Relaxed structures: Sn3Ge6Si

In Sn3Ge6Si, one Ge atom in 18 (site 2 of 6) was replaced by C, Al or Sb. All runs used one cell of 30 atoms, in which the atoms and the lattice relaxed.

Sn3Ge6Si (Cm), relaxed in r2SCAN (our DFT code):
{"group": "Cm", "cell": {"a": 13.848, "b": 4.19, "c": 10.266, "beta": 119.26}, "sites": [["Ge", "2a", 0.0009, 0, 0.9856], ["Ge", "2a", 0.0959, 0.5, 0.4021], ["Ge", "2a", 0.1973, 0, 0.0416], ["Ge", "2a", 0.2877, 0.5, 0.1834], ["Ge", "2a", 0.4009, 0, 0.8526], ["Ge", "2a", 0.401, 0, 0.6124], ["Si", "2a", 0.2138, 0, 0.8173], ["Sn", "2a", 0.1078, 0.5, 0.6659], ["Sn", "2a", 0.2994, 0.5, 0.4489], ["Sn", "2a", 0.4953, 0.5, 0.2401]]}

Sn3Ge6Si (Cm), relaxed in PBEsol (our DFT code):
{"group": "Cm", "cell": {"a": 13.823, "b": 4.185, "c": 10.247, "beta": 119.25}, "sites": [["Ge", "2a", 0.0008, 0, 0.9852], ["Ge", "2a", 0.0959, 0.5, 0.4023], ["Ge", "2a", 0.1973, 0, 0.0417], ["Ge", "2a", 0.2876, 0.5, 0.1831], ["Ge", "2a", 0.4009, 0, 0.8529], ["Ge", "2a", 0.401, 0, 0.6125], ["Si", "2a", 0.2139, 0, 0.8174], ["Sn", "2a", 0.108, 0.5, 0.6664], ["Sn", "2a", 0.2995, 0.5, 0.4487], ["Sn", "2a", 0.4952, 0.5, 0.2398]]}

Sn3Ge6Si (Cm), relaxed in optPBE-vdW (VASP):
{"group": "Cm", "cell": {"a": 14.072, "b": 4.262, "c": 10.434, "beta": 119.23}, "sites": [["Ge", "2a", 0.0007, 0, 0.9854], ["Ge", "2a", 0.0961, 0.5, 0.4025], ["Ge", "2a", 0.1974, 0, 0.0412], ["Ge", "2a", 0.2878, 0.5, 0.1832], ["Ge", "2a", 0.4003, 0, 0.8525], ["Ge", "2a", 0.401, 0, 0.6123], ["Si", "2a", 0.2135, 0, 0.817], ["Sn", "2a", 0.1082, 0.5, 0.6667], ["Sn", "2a", 0.2995, 0.5, 0.4488], ["Sn", "2a", 0.4955, 0.5, 0.2404]]}

Sn3Ge6Si (Cm), relaxed in HSE06 (our DFT code):
{"group": "Cm", "cell": {"a": 13.852, "b": 4.19, "c": 10.267, "beta": 119.27}, "sites": [["Ge", "2a", 0.0007, 0, 0.9859], ["Ge", "2a", 0.0961, 0.5, 0.4022], ["Ge", "2a", 0.1973, 0, 0.0418], ["Ge", "2a", 0.288, 0.5, 0.1837], ["Ge", "2a", 0.4008, 0, 0.8525], ["Ge", "2a", 0.401, 0, 0.6121], ["Si", "2a", 0.2134, 0, 0.8168], ["Sn", "2a", 0.1078, 0.5, 0.6658], ["Sn", "2a", 0.2994, 0.5, 0.4489], ["Sn", "2a", 0.4955, 0.5, 0.2404]]}

C substituting for Ge (site 2 of 6) in Sn3Ge6Si (Cm), 1 in 18, relaxed in r2SCAN (our DFT code):
30
Lattice="6.8093 -6.2095 0.0042 6.8093 6.2095 0.0042 -4.9469 0 8.8578" pbc="T T T"
Ge 6.647 2.07 0.17
Ge 6.832 -5.911 0.287
Ge 6.832 -2.368 0.287
C 7.454 -4.14 1.317
Ge 7.415 -0.076 1.312
Ge 7.415 4.216 1.312
Si 2.993 -2.062 1.607
Si 9.803 -0.007 1.611
Si 2.585 2.07 1.604
Sn 3.787 -4.14 2.888
Sn 3.592 0.048 2.95
Sn 3.592 4.091 2.95
Ge 6.428 -4.14 3.119
Ge 6.192 0.042 3.423
Ge 6.192 4.098 3.423
Sn 6.791 -2.099 4.79
Sn -0.018 0.029 4.785
Sn 6.893 2.07 4.898
Ge 2.688 -4.14 5.28
Ge 2.513 -0.055 5.339
Ge 2.513 4.194 5.339
Sn 3.035 2.07 6.738
Sn 3.161 -2.101 6.822
Sn -3.648 0.031 6.818
Ge 5.747 -2.065 7.234
Ge -1.062 -0.005 7.23
Ge 5.633 2.07 7.221
Ge -0.544 -2.127 8.512
Ge 6.265 0.057 8.516
Ge -0.748 2.07 8.565

C substituting for Ge (site 2 of 6) in Sn3Ge6Si (Cm), 1 in 18, relaxed in PBEsol (our DFT code):
30
Lattice="6.7916 -6.2022 0.0018 6.7916 6.2022 0.0018 -4.9372 0 8.8328" pbc="T T T"
Ge 6.624 2.067 0.18
Ge 6.816 -5.888 0.295
Ge 6.816 -2.382 0.295
C 7.431 -4.135 1.308
Ge 7.393 -0.086 1.295
Ge 7.393 4.221 1.295
Si 2.983 -2.055 1.595
Si 9.775 -0.013 1.597
Si 2.565 2.067 1.598
Sn 3.778 -4.135 2.864
Sn 3.579 0.054 2.936
Sn 3.579 4.08 2.936
Ge 6.413 -4.135 3.096
Ge 6.175 0.049 3.407
Ge 6.175 4.086 3.407
Sn 6.76 -2.098 4.766
Sn -0.031 0.031 4.764
Sn 6.89 2.067 4.888
Ge 2.704 -4.135 5.265
Ge 2.498 -0.061 5.322
Ge 2.498 4.196 5.322
Sn 3.009 2.067 6.718
Sn 3.156 -2.096 6.814
Sn -3.635 0.029 6.812
Ge 5.744 -2.061 7.216
Ge -1.048 -0.007 7.214
Ge 5.606 2.067 7.194
Ge -0.538 -2.128 8.485
Ge 6.253 0.061 8.487
Ge -0.758 2.067 8.549

C substituting for Ge (site 2 of 6) in Sn3Ge6Si (Cm), 1 in 18, relaxed in optPBE-vdW (VASP):
30
Lattice="6.9164 -6.3175 0.0055 6.9164 6.3175 0.0055 -5.0231 0 9.0001" pbc="T T T"
Ge 6.747 2.106 0.18
Ge 6.945 -6.005 0.299
Ge 6.945 -2.418 0.299
C 7.585 -4.212 1.344
Ge 7.538 -0.08 1.33
Ge 7.538 4.292 1.33
Si 3.042 -2.097 1.636
Si 9.958 -0.009 1.642
Si 2.616 2.106 1.634
Sn 3.846 -4.212 2.925
Sn 3.647 0.051 2.993
Sn 3.647 4.161 2.993
Ge 6.532 -4.212 3.163
Ge 6.292 0.045 3.477
Ge 6.292 4.167 3.477
Sn 6.894 -2.136 4.865
Sn -0.023 0.03 4.859
Sn 7.007 2.106 4.982
Ge 2.741 -4.212 5.364
Ge 2.549 -0.057 5.422
Ge 2.549 4.269 5.422
Sn 3.076 2.106 6.845
Sn 3.214 -2.136 6.933
Sn -3.703 0.031 6.928
Ge -1.074 -0.007 7.35
Ge 5.715 2.106 7.34
Ge 5.842 -2.099 7.356
Ge -0.553 -2.167 8.656
Ge 6.364 0.062 8.662
Ge -0.77 2.106 8.709

C substituting for Ge (site 2 of 6) in Sn3Ge6Si (Cm), 1 in 18, relaxed in HSE06 (our DFT code):
30
Lattice="6.8076 -6.2045 0.0035 6.8076 6.2045 0.0035 -4.9466 0 8.8523" pbc="T T T"
Ge 6.648 2.068 0.169
Ge 6.835 -5.9 0.287
Ge 6.835 -2.373 0.287
C 7.449 -4.136 1.313
Ge 7.415 -0.079 1.313
Ge 7.415 4.215 1.313
Si 2.997 -2.06 1.608
Si 9.805 -0.008 1.612
Si 2.581 2.068 1.605
Sn 3.788 -4.136 2.884
Sn 3.587 0.049 2.949
Sn 3.587 4.087 2.949
Ge 6.428 -4.136 3.112
Ge 6.186 0.043 3.423
Ge 6.186 4.093 3.423
Sn 6.788 -2.098 4.783
Sn -0.02 0.03 4.779
Sn 6.892 2.068 4.895
Ge 2.688 -4.136 5.274
Ge 2.509 -0.056 5.337
Ge 2.509 4.192 5.337
Sn 3.032 2.068 6.731
Sn 3.16 -2.101 6.817
Sn -3.648 0.033 6.813
Ge 5.745 -2.064 7.225
Ge -1.063 -0.004 7.222
Ge 5.627 2.068 7.213
Ge -0.542 -2.125 8.505
Ge 6.265 0.057 8.508
Ge -0.751 2.068 8.56

Al substituting for Ge (site 2 of 6) in Sn3Ge6Si (Cm), 1 in 18, relaxed in r2SCAN (our DFT code):
30
Lattice="6.9372 -6.2824 -0.0025 6.9372 6.2824 -0.0025 -5.0484 0 8.9626" pbc="T T T"
Ge 6.841 -2.089 0.144
Ge 13.778 -0.005 0.142
Ge 6.876 2.094 0.114
Al 7.578 -4.188 1.314
Ge 7.565 0.002 1.301
Ge 7.565 4.187 1.301
Si 3.049 -2.097 1.637
Si 9.986 0.003 1.635
Si 3.083 2.094 1.614
Sn 3.755 -4.188 3.022
Sn 3.777 0.009 2.981
Sn 3.777 4.179 2.981
Ge 6.352 -4.188 3.463
Ge 6.372 -0.015 3.469
Ge 6.372 4.204 3.469
Sn 6.924 2.094 4.938
Sn 6.926 -2.116 4.953
Sn -0.011 0.022 4.955
Ge 2.589 0.007 5.335
Ge 2.589 4.182 5.335
Ge 2.565 -4.188 5.368
Sn 3.132 -2.081 6.821
Sn -3.805 -0.014 6.824
Sn 3.184 2.094 6.803
Ge 5.734 -2.097 7.317
Ge -1.204 0.003 7.319
Ge 5.773 2.094 7.327
Ge -0.636 -2.074 8.588
Ge 6.301 -0.02 8.586
Ge -0.612 2.094 8.586

Al substituting for Ge (site 2 of 6) in Sn3Ge6Si (Cm), 1 in 18, relaxed in PBEsol (our DFT code):
30
Lattice="6.9258 -6.2706 -0.0035 6.9258 6.2706 -0.0035 -5.0415 0 8.9431" pbc="T T T"
Ge 6.827 -2.084 0.148
Ge 13.753 -0.006 0.144
Ge 6.866 2.09 0.113
Al 7.573 -4.18 1.303
Ge 7.555 0.003 1.296
Ge 7.555 4.178 1.296
Si 3.042 -2.094 1.633
Si 9.968 0.004 1.63
Si 3.08 2.09 1.608
Sn 3.75 -4.18 3.012
Sn 3.774 0.008 2.969
Sn 3.774 4.173 2.969
Ge 6.343 -4.18 3.448
Ge 6.363 -0.017 3.461
Ge 6.363 4.198 3.461
Sn 6.912 -2.114 4.944
Sn -0.014 0.024 4.948
Sn 6.908 2.09 4.929
Ge 2.585 0.007 5.319
Ge 2.585 4.173 5.319
Ge 2.558 -4.18 5.354
Sn 3.122 -2.076 6.809
Sn -3.804 -0.014 6.813
Sn 3.18 2.09 6.788
Ge 5.719 -2.094 7.301
Ge -1.207 0.004 7.305
Ge 5.765 2.09 7.314
Ge -0.638 -2.069 8.569
Ge 6.288 -0.021 8.566
Ge -0.61 2.09 8.564

Al substituting for Ge (site 2 of 6) in Sn3Ge6Si (Cm), 1 in 18, relaxed in optPBE-vdW (VASP):
30
Lattice="7.0475 -6.3838 -0.0022 7.0475 6.3838 -0.0022 -5.1283 0 9.1084" pbc="T T T"
Ge 6.986 2.128 0.117
Ge 6.954 -6.377 0.154
Ge 6.954 -2.135 0.154
Al 7.713 -4.256 1.334
Ge 7.693 -0.002 1.323
Ge 7.693 4.258 1.323
Si 3.126 2.128 1.644
Si 3.1 -2.13 1.667
Si 10.147 0.002 1.665
Sn 3.838 0.011 3.025
Sn 3.838 4.245 3.025
Sn 3.817 -4.256 3.063
Ge 6.459 -4.256 3.502
Ge 6.475 -0.015 3.527
Ge 6.475 4.271 3.527
Sn 7.03 -2.155 5.033
Sn -0.017 0.028 5.035
Sn 7.038 2.128 5.022
Ge 2.625 0.006 5.417
Ge 2.625 4.25 5.417
Ge 2.612 -4.256 5.452
Sn 3.176 -2.112 6.934
Sn -3.871 -0.016 6.936
Sn 3.231 2.128 6.91
Ge 5.821 -2.132 7.437
Ge -1.227 0.004 7.44
Ge 5.862 2.128 7.449
Ge -0.647 -2.107 8.733
Ge 6.4 -0.021 8.731
Ge -0.627 2.128 8.734

Al substituting for Ge (site 2 of 6) in Sn3Ge6Si (Cm), 1 in 18, relaxed in HSE06 (our DFT code):
30
Lattice="6.941 -6.2849 -0.0028 6.941 6.2849 -0.0028 -5.0516 0 8.9654" pbc="T T T"
Ge 6.847 -2.089 0.141
Ge 13.788 -0.006 0.138
Ge 6.882 2.095 0.112
Al 7.588 -4.19 1.314
Ge 7.572 0.002 1.303
Ge 7.572 4.188 1.303
Si 3.054 -2.098 1.642
Si 9.995 0.003 1.639
Si 3.089 2.095 1.619
Sn 3.757 -4.19 3.022
Sn 3.779 0.009 2.982
Sn 3.779 4.181 2.982
Ge 6.354 -4.19 3.465
Ge 6.374 -0.015 3.472
Ge 6.374 4.205 3.472
Sn 6.927 2.095 4.941
Sn 6.929 -2.117 4.955
Sn -0.012 0.022 4.958
Ge 2.588 0.007 5.335
Ge 2.588 4.183 5.335
Ge 2.565 -4.19 5.368
Sn 3.133 -2.082 6.821
Sn -3.808 -0.013 6.824
Sn 3.183 2.095 6.802
Ge 5.734 -2.098 7.317
Ge -1.207 0.003 7.32
Ge 5.773 2.095 7.326
Ge -0.638 -2.075 8.59
Ge 6.303 -0.02 8.587
Ge -0.613 2.095 8.588

Sb substituting for Ge (site 2 of 6) in Sn3Ge6Si (Cm), 1 in 18, relaxed in r2SCAN (our DFT code):
30
Lattice="6.9695 -6.3743 0.0068 6.9695 6.3743 0.0068 -5.06 0 8.9852" pbc="T T T"
Ge 6.843 -1.967 0.061
Ge 6.901 2.125 0.133
Ge 6.843 6.217 0.061
Sb 7.593 -4.25 1.314
Ge 7.611 0.043 1.34
Ge 7.611 4.206 1.34
Si 3.064 -2.124 1.647
Si 10.034 -0.001 1.654
Si 3.221 2.125 1.668
Sn 3.726 -4.25 3.009
Sn 3.797 -0.026 3.013
Sn 3.797 4.276 3.013
Ge 6.4 -0.002 3.497
Ge 6.4 4.252 3.497
Ge 6.302 -4.25 3.639
Sn 6.995 -2.093 4.989
Sn 0.025 -0.031 4.982
Sn 6.955 2.125 4.959
Ge 2.571 -4.25 5.388
Ge 2.621 0.019 5.379
Ge 2.621 4.23 5.379
Sn 3.198 -2.118 6.794
Sn -3.772 -0.007 6.788
Sn 3.211 2.125 6.841
Ge 5.788 -2.126 7.359
Ge -1.182 0.001 7.352
Ge 5.807 2.125 7.356
Ge -0.669 -2.118 8.6
Ge 6.3 -0.007 8.606
Ge -0.6 2.125 8.577

Sb substituting for Ge (site 2 of 6) in Sn3Ge6Si (Cm), 1 in 18, relaxed in PBEsol (our DFT code):
30
Lattice="6.9621 -6.348 0.0054 6.9621 6.348 0.0054 -5.0565 0 8.9772" pbc="T T T"
Ge 6.836 -1.964 0.055
Ge 6.891 2.116 0.132
Ge 6.836 6.196 0.055
Sb 7.587 -4.232 1.317
Ge 7.605 0.041 1.338
Ge 7.605 4.191 1.338
Si 3.059 -2.115 1.643
Si 10.021 -0.001 1.648
Si 3.216 2.116 1.663
Sn 3.721 -4.232 3.001
Sn 3.792 -0.027 3.008
Sn 3.792 4.259 3.008
Ge 6.39 -0.003 3.491
Ge 6.39 4.235 3.491
Ge 6.291 -4.232 3.637
Sn 6.987 -2.083 4.987
Sn 0.025 -0.033 4.981
Sn 6.944 2.116 4.954
Ge 2.568 -4.232 5.376
Ge 2.619 0.02 5.372
Ge 2.619 4.212 5.372
Sn 3.196 -2.111 6.788
Sn -3.766 -0.005 6.783
Sn 3.205 2.116 6.84
Ge -1.18 -0.001 7.345
Ge 5.798 2.116 7.345
Ge 5.782 -2.115 7.351
Ge -0.671 -2.112 8.594
Ge 6.292 -0.004 8.6
Ge -0.602 2.116 8.569

Sb substituting for Ge (site 2 of 6) in Sn3Ge6Si (Cm), 1 in 18, relaxed in optPBE-vdW (VASP):
30
Lattice="7.0964 -6.4605 0.0098 7.0964 6.4605 0.0098 -5.1484 0 9.1576" pbc="T T T"
Ge 6.97 -2.001 0.056
Ge 7.028 2.154 0.135
Ge 6.97 6.308 0.056
Sb 7.741 -4.307 1.355
Ge 7.761 0.039 1.374
Ge 7.761 4.268 1.374
Si 3.123 -2.152 1.683
Si 10.219 -0.001 1.693
Si 3.285 2.154 1.705
Sn 3.794 -4.307 3.065
Sn 3.868 -0.028 3.073
Sn 3.868 4.335 3.073
Ge 6.515 -0.003 3.566
Ge 6.515 4.31 3.566
Ge 6.412 -4.307 3.717
Sn 7.123 -2.12 5.093
Sn 0.027 -0.034 5.083
Sn 7.084 2.154 5.058
Ge 2.619 -4.307 5.483
Ge 2.668 0.019 5.478
Ge 2.668 4.288 5.478
Sn 3.26 -2.148 6.922
Sn -3.836 -0.005 6.912
Sn 3.269 2.154 6.972
Ge 5.894 -2.153 7.502
Ge -1.203 0 7.493
Ge 5.908 2.154 7.494
Ge -0.682 -2.15 8.777
Ge 6.414 -0.004 8.787
Ge -0.61 2.154 8.754

Sb substituting for Ge (site 2 of 6) in Sn3Ge6Si (Cm), 1 in 18, relaxed in HSE06 (our DFT code):
30
Lattice="6.969 -6.3772 0.008 6.969 6.3772 0.008 -5.0581 0 8.9822" pbc="T T T"
Ge 6.848 -1.973 0.063
Ge 6.902 2.126 0.134
Ge 6.848 6.225 0.063
Sb 7.594 -4.251 1.315
Ge 7.613 0.042 1.342
Ge 7.613 4.209 1.342
Si 3.069 -2.125 1.652
Si 10.038 0 1.66
Si 3.217 2.126 1.672
Sn 3.728 -4.251 3.007
Sn 3.795 -0.026 3.013
Sn 3.795 4.277 3.013
Ge 6.396 -0.001 3.5
Ge 6.396 4.253 3.5
Ge 6.304 -4.251 3.637
Sn 6.993 -2.095 4.987
Sn 0.024 -0.031 4.979
Sn 6.955 2.126 4.958
Ge 2.572 -4.251 5.386
Ge 2.619 0.018 5.379
Ge 2.619 4.233 5.379
Sn 3.199 -2.12 6.792
Sn -3.77 -0.006 6.784
Sn 3.209 2.126 6.837
Ge -1.181 0.001 7.348
Ge 5.788 -2.126 7.356
Ge 5.804 2.126 7.352
Ge -0.667 -2.12 8.596
Ge 6.302 -0.005 8.604
Ge -0.601 2.126 8.575
